Computed properties of SbCrN (P4/nmm)

This crystal was derived from NbCrN (P4/nmm) by replacing Nb by Sb.

How was it computed?
VASP relaxed the cell in PBE, with PBE PAW potentials (N, Cr_pv, Sb), a 520 eV cutoff, Gaussian smearing of 0.1 eV. That geometry also served for rSCAN (VASP). A copy was also relaxed with the machine-learned potential MACE-MPA-0.

Computing times, on virtual CPUs of a shared server
Method | k-points | One run
PBE (VASP) | 12×12×5 | 3.9 min on 2 CPUs
rSCAN (VASP) | 12×12×5 | 5.3 min on 4 CPUs
MACE-MPA-0 | n/a | under 1 s on 1 CPU
One run is the wall time to compute the 6-atom cell from scratch, at fixed geometry with those k-points, plus any analysis of its bands, orbitals and charges, which differs between methods.

An atom moved by 0.9 Å as the cell relaxed, so its bonds may not be those that it was built with. A machine-learned potential finds that this structure, once disturbed, distorts and gains at least 117 meV per atom. The density of states is a broadened average over interpolated bands, and can be 20% or more from the value at the Fermi level itself. The spins were started parallel, and another order may lie lower.

Where are the atoms?
The crystal is tetragonal (P4/nmm). Its primitive cell in JSON:
{"lattice_angstrom": [[3.3747, 0.0, 0.0], [0.0, 3.3747, 0.0], [0.0, 0.0, 8.728]], "species": ["N", "N", "Cr", "Cr", "Sb", "Sb"], "fractional": [[0.0, 0.5, 0.2397], [0.5, 0.0, 0.7603], [0.0, 0.5, 0.4483], [0.5, 0.0, 0.5517], [0.5, 0.0, 0.2292], [0.0, 0.5, 0.7708]]}

What does the calculation predict?
Formation energy (eV/atom): PBE gives 0.503, MACE-MPA-0 gives 0.485
Spin moment per atom (μB): PBE gives 0.07, rSCAN gives 0.18
Volume per atom (Å³): PBE gives 16.57, MACE-MPA-0 gives 15.74
Density of states at E_F (states/eV per atom): PBE gives 0.56, rSCAN gives 0.50

It has no band gap in PBE, and the states at the Fermi level are mainly Cr d.

What is known of its stability?
At 0 K, MACE-MPA-0 finds it unstable, with imaginary vibration at the zone centre (down to 107i cm⁻¹). In PBE it is unstable against its elements.